Relaxed structures from a DFT study of interstitial P in InAs (F-43m)

They can include metastable forms and reference structures, such as a clean host or a free molecule. Learned potentials proposed many of the starting structures, and made any amorphous part.

A periodic cell (As27In27P, charge -2, net moment 1 μB), relaxed in DD-RSH-CAM:
55
Lattice="9.1235 0 -9.1235 0 9.1235 -9.1235 9.1235 9.1235 0" pbc="T T T"
In 12.188 12.196 -18.222
As 13.732 13.706 -16.797
As 10.657 10.648 -16.712
As 16.732 16.745 -16.726
In 15.163 12.089 -15.152
In 12.275 15.242 -15.085
As 10.613 7.577 -13.68
As 13.687 10.379 -13.683
As 7.633 10.676 -13.676
P 13.671 13.634 -13.7
As 16.81 13.698 -13.733
As 13.682 17.027 -13.689
As 10.557 13.709 -13.635
In 15.08 15.225 -12.302
In 9.113 3.077 -12.179
In 9.096 9.101 -12.151
In 12.207 12.091 -12.215
In 6.089 12.172 -12.155
In 12.152 6.089 -12.143
In 9.091 15.19 -12.135
As 7.548 7.538 -10.705
As 16.715 10.647 -10.659
As 10.636 4.553 -10.625
As 13.681 7.582 -10.604
As 10.64 10.611 -10.647
As 4.573 10.673 -10.609
As 7.614 13.667 -10.623
As 13.642 13.698 -10.578
As 10.638 16.744 -10.646
In 6.104 9.099 -9.151
In 9.125 0.023 -9.123
In 9.12 6.114 -9.128
In 12.15 9.11 -9.096
In 9.128 12.132 -9.118
In 15.189 12.196 -9.146
In 6.111 15.19 -9.137
In 12.137 15.187 -9.114
As 7.615 4.552 -7.621
As 4.565 7.577 -7.643
As 10.684 7.552 -7.56
As 7.603 10.611 -7.603
As 13.678 10.679 -7.635
As 10.641 13.669 -7.616
In 6.116 0.116 -6.118
In 3.048 3.055 -6.08
In 9.14 3.078 -6.063
In 6.101 6.089 -6.101
In 3.018 9.029 -6.108
In 9.153 9.111 -6.093
In 9.149 15.187 -6.112
As 4.569 4.579 -4.557
As 7.635 7.584 -4.57
As 10.619 10.681 -4.57
In 3.008 0.115 -3.006
In 6.108 9.028 -3.014

A periodic cell (As27In27P, charge +1), relaxed in r2SCAN+rVV10:
55
Lattice="9.1235 0 -9.1235 0 9.1235 -9.1235 9.1235 9.1235 0" pbc="T T T"
As 10.293 10.625 -16.683
As 13.82 13.813 -16.557
As 16.648 16.655 -16.588
In 12.098 9.171 -15.24
In 9.137 6.053 -15.14
In 6.014 9.108 -15.123
As 7.718 10.563 -13.736
As 13.621 10.655 -13.692
As 10.703 7.532 -13.631
As 10.608 13.705 -13.642
As 16.672 13.719 -13.643
As 13.598 16.78 -13.573
In 6.325 12.199 -12.3
In 15.093 9.094 -12.161
In 18.083 12.121 -12.174
In 9.183 9.07 -12.13
In 12.129 12.169 -12.14
In 15.137 15.224 -12.128
As 5.01 10.478 -10.868
As 7.692 7.488 -10.646
As 13.645 7.556 -10.581
As 10.646 10.626 -10.613
As 16.585 10.608 -10.619
As 7.648 13.698 -10.612
As 13.626 13.696 -10.617
As 10.586 16.767 -10.551
As 10.489 4.388 -10.528
In 4.038 12.135 -9.179
In 6.257 9.002 -9.087
In 18.003 9.013 -9.084
In 12.134 9.102 -9.075
In 15.107 12.147 -9.096
In 9.144 12.155 -9.093
In 6.133 15.225 -9.106
In 12.119 15.211 -9.09
In 9.083 6.017 -8.999
As 7.437 4.595 -7.562
As 10.605 7.589 -7.562
As 4.517 7.663 -7.627
As 7.635 10.629 -7.565
As 10.637 13.676 -7.557
As 13.644 10.612 -7.549
In 9.006 3.188 -6.04
In 12.105 6.139 -5.989
In 5.972 6.155 -6.037
In 9.114 9.108 -6.012
In 6.133 12.123 -6.01
In 12.137 12.144 -6.041
As 4.575 4.505 -4.527
As 7.551 7.607 -4.522
As 10.598 10.667 -4.506
In 9.123 6.138 -3.001
In 2.955 0.123 -2.877
In 3.079 5.951 -2.941
P 1.804 2.209 -0.549
